Relaxed structures: Au4Al5Ga3

In Au4Al5Ga3, every Ga atom was replaced by Zn, In or Sn. Each began in the structure of Au4Al5Ga3, and the atoms and the lattice relaxed within its symmetry.

Au4Al5Ga3 (P-42m), relaxed in PBE:
{"group": "P-42m", "cell": {"a": 6.123, "c": 6.064}, "sites": [["Al", "1a", 0, 0, 0], ["Al", "1c", 0, 0, 0.5], ["Al", "1d", 0.5, 0.5, 0], ["Al", "2e", 0, 0.5, 0], ["Au", "4n", 0.2467, 0.2467, 0.2393], ["Ga", "1b", 0.5, 0.5, 0.5], ["Ga", "2f", 0, 0.5, 0.5]]}

Au4Al5Sn3 (P-42m), held on the lattice of Au4Al5Ga3, relaxed in PBE:
{"group": "P-42m", "cell": {"a": 6.123, "c": 6.064}, "sites": [["Al", "1a", 0, 0, 0], ["Al", "1c", 0, 0, 0.5], ["Al", "1d", 0.5, 0.5, 0], ["Al", "2e", 0, 0.5, 0], ["Au", "4n", 0.2416, 0.2416, 0.2199], ["Sn", "1b", 0.5, 0.5, 0.5], ["Sn", "2f", 0, 0.5, 0.5]]}
